Relaxed structures: SnSi2Ge3

In SnSi2Ge3, every Sn atom was replaced by Hf or Pb. Each began in the structure of SnSi2Ge3, and the atoms and the lattice relaxed within its symmetry.

PbSi2Ge3 (Cm), relaxed in PBE:
{"group": "Cm", "cell": {"a": 7.175, "b": 12.438, "c": 7.204, "beta": 109.39}, "sites": [["Ge", "2a", 0.4547, 0.5, 0.8685], ["Ge", "2a", 0.4754, 0, 0.3592], ["Ge", "4b", 0.4382, 0.3494, 0.3551], ["Ge", "4b", 0.464, 0.1683, 0.9032], ["Pb", "4b", 0.3329, 0.1692, 0.5019], ["Si", "2a", 0.3302, 0.5, 0.4974], ["Si", "2a", 0.333, 0, 0.0017], ["Si", "4b", 0.33, 0.3374, 0.0004]]}

PbSi2Ge3 (Cm), held on the lattice of SnSi2Ge3, relaxed in PBE:
{"group": "Cm", "cell": {"a": 7.099, "b": 12.301, "c": 7.106, "beta": 109.39}, "sites": [["Ge", "2a", 0.4547, 0.5, 0.8684], ["Ge", "2a", 0.4756, 0, 0.3596], ["Ge", "4b", 0.4388, 0.3497, 0.3551], ["Ge", "4b", 0.4638, 0.1683, 0.9038], ["Pb", "4b", 0.3331, 0.1694, 0.502], ["Si", "2a", 0.3304, 0.5, 0.4983], ["Si", "2a", 0.332, 0, 0.001], ["Si", "4b", 0.3296, 0.3375, 0.9994]]}
